Relaxed structures from a DFT study of In on Ti's site in BaTiO3 (P4mm)

They can include metastable forms and reference structures, such as a clean host or a free molecule. Learned potentials proposed many of the starting structures, and made any amorphous part.

A periodic cell (Ba12InO36Ti11, charge -1), relaxed in r2SCAN:
60
Lattice="-3.972 -7.944 -4.1134 3.972 -7.944 4.1134 -7.944 3.972 4.1134" pbc="T T T"
Ti -5.978 -5.96 -2.158
O -1.985 -11.936 -1.992
O -3.973 -9.958 -2.011
O -1.987 -8.073 -1.998
O -5.978 -7.951 -2.002
O -7.961 -5.95 -2.002
O -4.1 -5.956 -1.995
Ba -3.997 -7.967 -0.009
Ba -7.957 -3.972 -0.031
Ba -3.98 -3.958 -0.015
O -2.009 -13.9 0.101
O -5.955 -9.926 0.097
O -1.972 -9.945 0.111
O -9.93 -5.985 0.095
O -5.974 -5.945 0.115
O -5.933 -1.989 0.092
O -1.981 -1.971 0.129
O -1.988 -5.962 0.151
Ti -5.966 -9.931 2.035
Ti -1.997 -9.939 1.961
Ti -9.933 -5.975 1.955
Ti -5.969 -5.958 1.961
Ti -1.994 -5.961 2.004
In -9.934 -1.987 2.043
Ti -5.947 -1.989 1.952
Ti -1.986 -1.981 1.988
O -5.947 -11.932 2.078
O -2.006 -11.899 2.113
O 1.996 -11.789 2.122
O -7.959 -9.929 2.084
O -3.949 -9.919 2.076
O 0.002 -9.903 2.095
O -5.947 -7.925 2.083
O -1.989 -7.941 2.119
O 1.991 -7.923 2.12
O -7.929 -5.983 2.108
O -3.966 -5.966 2.113
O -0.004 -5.96 2.107
O -5.929 -3.978 2.101
O -1.99 -3.981 2.117
O -7.821 -1.989 2.111
O -3.955 -1.996 2.109
O -5.932 0.007 2.095
O -5.957 -9.932 4.005
Ba -7.94 -7.951 4.084
Ba -3.985 -7.947 4.085
Ba 0.001 -7.945 4.087
Ba -7.933 -3.982 4.098
Ba -3.965 -3.957 4.097
Ba -0.017 -3.964 4.093
Ba -7.935 0.013 4.099
Ba -3.968 -0.012 4.093
O -1.988 -5.97 4.206
O -5.956 -5.93 4.209
O -5.955 -1.984 4.225
Ti -1.997 -5.962 6.075
Ti -5.97 -5.942 6.065
Ti -5.961 -1.984 6.072
O -3.954 -5.933 6.216
Ba -3.97 -3.969 8.198

A periodic cell (Ba12InO36Ti11, charge +1), relaxed in r2SCAN:
60
Lattice="-3.972 -7.944 -4.1134 3.972 -7.944 4.1134 -7.944 3.972 4.1134" pbc="T T T"
Ti -6.179 -5.945 -2.084
O -2.005 -11.914 -2.001
O -3.963 -9.927 -2
O -2.082 -7.975 -1.985
O -3.364 -7.135 -2.023
O -5.971 -7.903 -1.943
Ba -0.024 -7.915 -0.021
Ba -7.97 -3.936 -0.018
Ba -0.013 -3.924 -0.007
O -1.974 -9.958 0.135
O -5.96 -9.923 0.123
O -9.959 -5.981 0.083
O -5.921 -5.924 0.06
O -1.991 -5.91 0.141
Ba -3.956 -3.891 0.055
O -5.909 -1.968 0.085
O -1.914 -13.904 0.201
Ba -4.031 -8.036 0.196
O -1.985 -1.933 0.161
Ti -9.973 -6.066 1.931
Ti -5.906 -1.966 1.935
Ti -1.996 -9.904 1.981
Ti -5.955 -5.926 1.953
Ti -1.983 -5.894 1.999
Ti -1.964 -1.899 2.011
In -9.786 -1.795 2.019
O -3.997 -13.839 2.098
O 1.874 -11.725 2.124
Ti -6.028 -9.974 2.052
O -3.912 -9.991 2.118
O -7.97 -9.911 2.076
O 0.007 -9.84 2.09
O -6.002 -7.861 2.084
O -1.995 -7.944 2.114
O 1.971 -7.895 2.074
O -8.023 -5.852 2.07
O -3.993 -5.936 2.107
O 0.007 -5.941 2.122
O -1.973 -3.978 2.127
O -5.932 -3.945 2.085
O -3.94 -1.964 2.12
O -7.775 -1.95 2.108
O -5.909 0.046 2.085
O -1.825 -11.993 2.151
O -5.963 -9.878 4.006
Ba -7.97 -7.905 4.032
Ba -3.983 -7.921 4.035
Ba -0.009 -7.92 4.074
Ba -3.972 -3.933 4.062
Ba -0.038 -3.939 4.105
Ba -3.973 -0.01 4.12
O -1.998 -5.954 4.194
O -5.997 -5.895 4.167
O -5.963 -1.951 4.222
Ti -2.102 -5.983 6.047
Ti -6.049 -5.888 6.003
Ti -5.991 -1.993 6.038
O -3.982 -5.97 6.153
O -2.009 -3.978 6.197
Ba -4.026 -4.021 8.057

A periodic cell (Ba26InO78Ti25, charge -1), relaxed in r2SCAN:
130
Lattice="11.9159 3.972 0 0 11.9159 -4.1134 3.972 0 12.3402" pbc="T T T"
O 5.985 13.897 -4.026
Ti 1.981 9.91 -2.177
Ti 5.951 9.931 -2.167
Ti 9.922 9.929 -2.164
Ti 9.927 13.903 -2.17
O 1.987 7.92 -2.013
O 5.965 7.935 -2.015
O 3.991 9.9 -2.023
O 7.95 9.916 -2.014
O 11.913 9.923 -2.012
O 1.986 11.782 -2.004
O 5.987 11.896 -2.017
O 9.924 11.904 -2.014
O 7.967 13.89 -2.007
O 11.905 13.872 -2.021
O 1.985 1.983 -0.108
Ba 3.971 3.97 -0.042
Ba 7.938 3.97 -0.042
Ba 3.976 7.949 -0.038
Ba 11.914 7.943 -0.042
Ba 7.931 7.95 -0.04
Ba 3.99 11.902 -0.018
Ba 7.943 11.918 -0.03
Ba 11.909 11.92 -0.038
O 1.984 5.984 0.091
O 5.956 5.962 0.099
O 9.898 5.961 0.083
O 1.988 9.918 0.117
O 5.958 9.933 0.107
O 9.924 9.933 0.103
O 9.932 13.905 0.109
Ti 5.974 1.983 1.94
Ti 1.982 5.976 1.94
Ti 5.95 5.957 1.945
Ti 9.903 5.956 1.935
Ti 9.926 9.926 1.947
In 1.983 1.986 2.041
Ti 1.984 9.93 1.954
Ti 5.957 9.926 1.955
Ti 9.925 13.896 1.955
O 4.104 1.982 2.114
O 5.982 3.985 2.096
O 9.901 3.96 2.093
O 1.985 4.107 2.115
O 3.982 5.991 2.098
O 7.919 5.971 2.106
O 11.777 5.963 2.112
O 1.986 7.976 2.118
O 5.962 7.957 2.099
O 9.898 7.965 2.096
O 3.975 9.939 2.104
O 7.939 9.945 2.102
O 11.899 9.963 2.097
O 5.957 11.917 2.108
O 9.922 11.927 2.104
O 11.916 13.911 2.103
Ba 3.99 3.982 4.095
Ba 7.937 3.967 4.086
Ba 11.897 3.955 4.091
Ba 3.971 7.948 4.082
Ba 7.936 7.944 4.081
Ba 11.893 7.959 4.091
Ba 3.982 11.921 4.087
Ba 7.934 11.921 4.083
Ba 11.913 11.92 4.082
O 5.975 1.984 4.246
O 5.952 5.958 4.224
O 9.907 5.958 4.235
O 5.958 9.916 4.213
O 9.928 9.93 4.225
O 13.9 9.946 4.235
O 9.944 13.9 4.212
O 13.905 13.906 4.227
O 1.981 1.987 4.268
Ti 5.957 1.983 6.098
Ti 5.954 5.96 6.072
Ti 9.92 5.953 6.071
Ti 13.899 5.957 6.11
Ti 5.951 9.928 6.063
Ti 9.924 9.929 6.068
Ti 13.898 9.929 6.069
Ti 9.924 13.899 6.06
Ti 13.895 13.902 6.069
O 3.97 1.989 6.226
O 7.952 1.99 6.224
O 5.957 3.977 6.219
O 9.929 3.975 6.22
O 13.901 3.98 6.23
O 3.971 5.956 6.216
O 7.941 5.958 6.222
O 11.911 5.96 6.223
O 5.957 7.936 6.21
O 9.929 7.945 6.22
O 13.899 7.948 6.227
O 3.974 9.927 6.216
O 7.948 9.926 6.216
O 11.916 9.928 6.217
O 5.959 11.887 6.188
O 9.934 11.912 6.217
O 13.903 11.917 6.222
O 11.926 13.899 6.21
Ba 3.982 3.966 8.2
Ba 7.933 3.963 8.198
Ba 11.909 3.968 8.197
Ba 3.963 7.934 8.19
Ba 7.944 7.936 8.19
Ba 11.909 7.943 8.197
Ba 3.969 11.917 8.185
Ba 7.941 11.915 8.185
Ba 11.922 11.909 8.19
O 5.96 1.983 8.33
O 5.956 5.967 8.322
O 9.926 5.955 8.333
O 13.886 5.959 8.323
O 5.957 9.901 8.31
O 9.933 9.927 8.328
O 13.899 9.923 8.333
O 13.902 13.9 8.326
Ti 5.953 5.955 10.171
Ti 9.926 5.959 10.178
Ti 13.897 5.957 10.18
O 3.945 1.983 10.298
Ti 5.953 1.983 10.25
O 7.973 1.981 10.299
O 5.959 3.989 10.302
O 9.932 3.969 10.329
O 13.902 3.971 10.33
O 7.948 5.953 10.327
O 11.911 5.954 10.319
O 13.901 7.939 10.33

A periodic cell (Ba12InO36Ti11, charge -1), relaxed in HSE06:
60
Lattice="-3.972 -7.944 -4.1134 3.972 -7.944 4.1134 -7.944 3.972 4.1134" pbc="T T T"
Ti -5.981 -5.959 -2.178
O -1.985 -11.939 -1.987
O -3.974 -9.963 -2.001
O -1.984 -8.089 -1.987
O -5.98 -7.952 -1.992
O -4.115 -5.954 -1.983
O -7.959 -5.949 -1.994
Ba -7.956 -3.973 -0.057
Ba -4.006 -7.974 -0.019
Ba -3.987 -3.955 -0.027
O -2.011 -13.899 0.128
O -5.953 -9.926 0.133
O -1.97 -9.944 0.138
O -9.932 -5.988 0.125
O -5.974 -5.944 0.141
O -5.928 -1.987 0.117
O -1.989 -5.961 0.159
O -1.983 -1.973 0.16
Ti -2.001 -9.94 1.937
Ti -9.94 -5.977 1.939
Ti -5.974 -5.957 1.938
Ti -5.949 -1.989 1.931
Ti -5.973 -9.933 2.018
Ti -2.001 -5.965 1.97
In -9.933 -1.987 2.03
Ti -1.995 -1.983 1.97
O -5.945 -11.933 2.083
O -2.005 -11.893 2.12
O 2 -11.773 2.132
O -7.956 -9.93 2.089
O -3.943 -9.917 2.081
O 0.009 -9.898 2.102
O -5.945 -7.923 2.089
O -1.986 -7.939 2.119
O 1.992 -7.919 2.127
O -7.923 -5.985 2.115
O -3.962 -5.966 2.116
O -0.005 -5.961 2.11
O -5.927 -3.978 2.108
O -1.99 -3.985 2.123
O -7.805 -1.988 2.122
O -3.951 -1.998 2.123
O -5.928 0.008 2.101
O -5.956 -9.932 3.998
Ba -7.947 -7.95 4.06
Ba -3.98 -7.946 4.057
Ba 0.001 -7.943 4.074
Ba -7.934 -3.987 4.082
Ba -3.96 -3.958 4.081
Ba -0.018 -3.963 4.083
Ba -7.937 0.021 4.084
Ba -3.964 -0.012 4.079
O -1.984 -5.97 4.229
O -5.955 -5.927 4.238
O -5.956 -1.984 4.255
Ti -1.996 -5.965 6.046
Ti -5.972 -5.94 6.049
Ti -5.968 -1.985 6.056
O -3.942 -5.931 6.222
Ba -3.976 -3.97 8.176

A periodic cell (Ba12InO36Ti11, net moment 1 μB), relaxed in HSE06:
60
Lattice="-3.972 -7.944 -4.1134 3.972 -7.944 4.1134 -7.944 3.972 4.1134" pbc="T T T"
Ti -5.959 -5.971 -2.179
O -1.983 -11.934 -1.988
O -3.98 -9.946 -1.998
O -1.948 -8.065 -1.983
O -5.981 -7.955 -1.988
O -4.106 -5.961 -2.001
Ba -7.965 -3.982 -0.068
Ba -3.959 -3.97 -0.057
Ba -3.994 -7.972 -0.029
Ba -0.004 -3.944 0.022
O -2.022 -13.909 0.131
O -5.961 -9.924 0.141
O -1.971 -9.947 0.141
O -9.934 -5.972 0.134
O -5.983 -5.948 0.141
O -5.921 -2.027 0.101
O -1.985 -5.963 0.16
O -1.985 -1.964 0.167
Ti -2.02 -9.938 1.941
Ti -9.92 -5.964 1.937
Ti -5.967 -5.985 1.933
Ti -5.913 -2.11 1.908
Ti -5.983 -9.882 2.031
Ti -1.998 -5.955 1.976
In -9.913 -1.979 2.03
Ti -1.971 -1.962 1.972
O -5.945 -11.936 2.076
O -2.04 -11.926 2.11
O 1.993 -11.78 2.131
O -7.949 -9.927 2.099
O -3.942 -9.919 2.08
O 0.008 -9.907 2.091
O -5.947 -7.929 2.088
O -1.996 -7.939 2.121
O 2.005 -7.93 2.135
O -7.918 -5.992 2.117
O -3.978 -5.96 2.106
O -0.012 -5.959 2.109
O -5.952 -3.979 2.098
O -2.007 -3.974 2.112
O -3.988 -1.967 2.119
O -7.767 -1.873 2.119
O -5.935 -0.012 2.109
O -4.049 1.912 2.118
O -5.941 -9.94 4.007
Ba 0.001 -7.942 4.047
Ba -7.952 -7.952 4.075
Ba -3.977 -7.943 4.052
Ba -7.94 -3.988 4.111
Ba -3.965 -3.945 4.077
Ba -0.015 -3.95 4.056
Ba -3.968 -0.02 4.108
O -5.948 -5.929 4.232
O -2.001 -5.949 4.217
O -5.953 -2.002 4.265
Ti -5.993 -5.955 6.04
Ti -2.012 -5.838 6.032
Ti -5.97 -1.989 6.055
O -3.922 -5.965 6.227
Ba -3.981 -3.961 8.192

A periodic cell (Ba12InO36Ti11, charge +1), relaxed in HSE06:
60
Lattice="-3.972 -7.944 -4.1134 3.972 -7.944 4.1134 -7.944 3.972 4.1134" pbc="T T T"
Ti -6.202 -5.939 -2.101
O -2.002 -11.912 -1.998
O -3.969 -9.938 -1.988
O -2.089 -7.98 -1.973
O -3.313 -7.146 -2.02
O -5.98 -7.907 -1.931
Ba -7.971 -3.938 -0.033
Ba -3.963 -3.878 0.046
Ba -0.011 -3.91 -0.01
O -9.967 -5.99 0.115
O -5.927 -5.924 0.075
O -1.974 -5.896 0.148
O -5.903 -1.964 0.111
O -1.919 -13.912 0.227
O -1.969 -9.969 0.155
O -5.961 -9.924 0.163
Ba -4.04 -8.046 0.18
O -1.986 -1.922 0.197
Ti -9.975 -6.08 1.916
Ti -5.957 -5.931 1.916
Ti -5.907 -1.971 1.916
Ti -2.001 -9.903 1.956
Ti -1.988 -5.884 1.956
Ti -1.976 -1.888 1.994
In -9.769 -1.778 1.994
O -3.998 -13.833 2.1
O -5.985 -11.915 2.099
O 1.88 -11.714 2.144
Ti -6.045 -9.994 2.05
O -3.891 -9.99 2.119
O -7.967 -9.909 2.09
O 0.015 -9.839 2.094
O -1.995 -7.95 2.1
O 1.976 -7.897 2.088
O -6.002 -7.838 2.084
O -8.022 -5.86 2.074
O -3.988 -5.936 2.094
O 0.006 -5.941 2.123
O -1.979 -3.989 2.128
O -5.926 -3.943 2.082
O -7.761 -1.954 2.127
O -3.941 -1.967 2.133
O -5.911 0.053 2.09
O -1.824 -12.004 2.163
O -5.943 -9.858 4.001
Ba -7.981 -7.91 4.017
Ba -3.975 -7.913 3.985
Ba -3.972 -3.936 4.042
Ba -0.021 -7.917 4.054
Ba -7.968 -3.953 4.074
Ba -0.047 -3.936 4.095
Ba -3.97 -0.018 4.108
O -2.003 -5.953 4.216
O -5.998 -5.894 4.193
O -5.962 -1.954 4.26
Ti -2.117 -5.995 6.02
Ti -6.059 -5.89 5.983
Ti -5.998 -2.009 6.034
O -3.974 -5.959 6.164
Ba -4.026 -4.011 8.068

A periodic cell (Ba12InO36Ti11, charge +1), relaxed in DD-RSH-CAM:
60
Lattice="-3.972 -7.944 -4.1134 3.972 -7.944 4.1134 -7.944 3.972 4.1134" pbc="T T T"
Ti -6.226 -5.935 -2.088
O -2.005 -11.917 -1.999
O -3.969 -9.943 -1.985
O -2.058 -8 -1.974
O -3.26 -7.171 -2.02
O -5.985 -7.9 -1.922
Ba -7.974 -3.937 -0.032
Ba -3.959 -3.887 0.037
Ba -0.018 -3.913 -0.015
O -9.972 -6 0.128
O -5.939 -5.928 0.077
O -5.894 -1.963 0.114
O -1.971 -9.967 0.167
O -5.962 -9.92 0.175
Ba -4.036 -8.037 0.17
O -1.965 -5.892 0.151
O -1.99 -1.924 0.22
O -1.934 -13.909 0.251
Ti -9.977 -6.087 1.919
Ti -5.956 -5.934 1.909
Ti -1.992 -5.878 1.948
Ti -5.908 -1.97 1.91
Ti -6.057 -10.001 2.05
Ti -1.997 -9.896 1.957
Ti -1.976 -1.883 2.004
In -9.745 -1.774 1.984
O -4.013 -13.838 2.102
O -5.989 -11.907 2.099
O 1.893 -11.707 2.136
O -3.884 -9.978 2.114
O -7.969 -9.912 2.094
O 0.023 -9.839 2.09
O -1.993 -7.949 2.098
O 1.97 -7.895 2.087
O -5.997 -7.83 2.079
O -8.02 -5.873 2.071
O -3.989 -5.933 2.091
O 0.003 -5.943 2.12
O -1.985 -3.988 2.129
O -5.921 -3.943 2.074
O -7.749 -1.954 2.12
O -3.944 -1.967 2.129
O -5.919 0.054 2.081
O -1.845 -12.009 2.165
O -5.937 -9.853 3.983
Ba -7.987 -7.905 4.016
Ba -3.974 -7.903 3.977
Ba -0.02 -7.917 4.048
Ba -3.973 -3.938 4.041
Ba -7.97 -3.947 4.066
Ba -0.053 -3.931 4.086
Ba -3.978 -0.027 4.11
O -2.006 -5.951 4.224
O -6.001 -5.887 4.197
O -5.963 -1.959 4.266
Ti -2.114 -5.994 6.019
Ti -6.05 -5.888 5.98
Ti -6.004 -2.009 6.03
O -3.967 -5.952 6.165
Ba -4.035 -4.013 8.083

A periodic cell (Ba12InO36Ti11, charge -1), relaxed in DD-RSH-CAM:
60
Lattice="-3.972 -7.944 -4.1134 3.972 -7.944 4.1134 -7.944 3.972 4.1134" pbc="T T T"
Ti -5.974 -5.962 -2.182
O -1.983 -11.937 -1.988
O -3.974 -9.963 -2.002
O -1.985 -8.083 -1.989
O -5.979 -7.954 -1.995
O -4.11 -5.954 -1.987
O -7.956 -5.948 -1.996
Ba -7.96 -3.971 -0.062
Ba -4.011 -7.976 -0.026
Ba -3.985 -3.954 -0.034
O -2.011 -13.9 0.134
O -1.97 -9.947 0.147
O -9.932 -5.989 0.138
O -5.975 -5.942 0.148
O -5.927 -1.987 0.126
O -5.953 -9.927 0.152
O -1.988 -5.961 0.164
O -1.981 -1.971 0.17
Ti -2.003 -9.94 1.936
Ti -9.943 -5.968 1.939
Ti -5.975 -5.956 1.934
Ti -5.955 -1.988 1.929
Ti -5.976 -9.934 2.035
Ti -1.999 -5.961 1.968
In -9.934 -1.987 2.036
Ti -1.998 -1.983 1.968
O -5.945 -11.936 2.086
O -2.005 -11.894 2.116
O 1.999 -11.777 2.128
O -7.957 -9.929 2.092
O -3.937 -9.916 2.084
O 0.009 -9.898 2.098
O -5.944 -7.918 2.09
O -1.988 -7.935 2.114
O 1.994 -7.923 2.125
O -7.92 -5.985 2.114
O -3.956 -5.968 2.111
O -0.003 -5.962 2.106
O -5.926 -3.977 2.102
O -1.991 -3.985 2.118
O -7.808 -1.989 2.118
O -3.951 -1.998 2.119
O -5.929 0.01 2.098
O -5.955 -9.932 4.013
Ba -7.944 -7.954 4.057
Ba -3.982 -7.947 4.054
Ba -0.001 -7.942 4.069
Ba -7.933 -3.985 4.076
Ba -3.957 -3.955 4.076
Ba -0.026 -3.964 4.077
Ba -7.937 0.019 4.079
Ba -3.964 -0.017 4.073
O -1.985 -5.972 4.239
O -5.954 -5.927 4.243
O -5.955 -1.984 4.264
Ti -1.996 -5.965 6.044
Ti -5.976 -5.948 6.042
Ti -5.969 -1.984 6.054
O -3.942 -5.931 6.22
Ba -3.974 -3.969 8.173

A periodic cell (Ba12InO36Ti11, net moment 1 μB), relaxed in DD-RSH-CAM:
60
Lattice="-3.972 -7.944 -4.1134 3.972 -7.944 4.1134 -7.944 3.972 4.1134" pbc="T T T"
Ti -5.967 -5.966 -2.18
O -1.988 -11.937 -1.994
O -3.986 -9.949 -2.002
O -1.955 -8.077 -1.987
O -5.986 -7.956 -1.99
O -4.119 -5.963 -2.003
Ba -7.961 -3.98 -0.069
Ba -3.969 -3.972 -0.062
Ba -3.985 -7.974 -0.035
Ba -0.013 -3.942 0.029
O -2.027 -13.914 0.14
O -5.96 -9.918 0.148
O -9.932 -5.979 0.142
O -5.919 -2.027 0.108
O -1.972 -9.945 0.153
O -5.981 -5.96 0.15
O -1.985 -5.958 0.161
O -1.989 -1.965 0.176
Ti -2.021 -9.943 1.942
Ti -9.923 -5.963 1.936
Ti -5.97 -5.99 1.933
Ti -5.924 -2.143 1.907
Ti -5.984 -9.879 2.028
Ti -2.003 -5.956 1.97
In -9.914 -1.984 2.021
Ti -1.98 -1.962 1.968
O -5.947 -11.927 2.075
O -2.033 -11.922 2.113
O 1.996 -11.774 2.131
O -7.947 -9.92 2.099
O -3.936 -9.911 2.084
O 0.018 -9.903 2.09
O -5.946 -7.928 2.09
O -1.988 -7.939 2.123
O 2.004 -7.928 2.132
O -7.918 -5.998 2.115
O -3.976 -5.966 2.103
O -0.011 -5.959 2.104
O -5.947 -3.989 2.1
O -2.004 -3.976 2.109
O -3.995 -1.961 2.123
O -7.761 -1.881 2.118
O -5.93 -0.013 2.11
O -4.053 1.919 2.122
O -5.942 -9.929 3.99
Ba -3.977 -7.938 4.045
Ba 0.009 -7.941 4.036
Ba -7.969 -7.95 4.079
Ba -7.951 -3.992 4.1
Ba -3.962 -3.949 4.077
Ba -0.004 -3.945 4.061
Ba -3.959 -0.02 4.12
O -5.948 -5.931 4.239
O -1.993 -5.943 4.223
O -5.952 -2 4.275
Ti -5.989 -5.952 6.035
Ti -2.004 -5.809 6.027
Ti -5.969 -1.989 6.057
O -3.907 -5.972 6.227
Ba -3.981 -3.959 8.191
